Relaxed structures: Li2Nb4O11

In Li2Nb4O11, every Li atom was replaced by Na, Cu or Ag. Each began in the structure of Li2Nb4O11, and the atoms and the lattice relaxed within its symmetry.

Li2Nb4O11 (C2/m), unstable to distortion according to a learned potential, relaxed in PBEsol:
{"group": "C2/m", "cell": {"a": 15.884, "b": 3.74, "c": 9.799, "beta": 126.96}, "sites": [["Li", "4i", 0.0913, 0, 0.7552], ["Nb", "4i", 0.1327, 0.5, 0.4249], ["Nb", "4i", 0.1515, 0, 0.1458], ["O", "2a", 0, 0, 0], ["O", "4i", 0.0053, 0.5, 0.6812], ["O", "4i", 0.1508, 0.5, 0.218], ["O", "4i", 0.1674, 0, 0.4134], ["O", "4i", 0.1711, 0, 0.9894], ["O", "4i", 0.1883, 0.5, 0.6536]]}
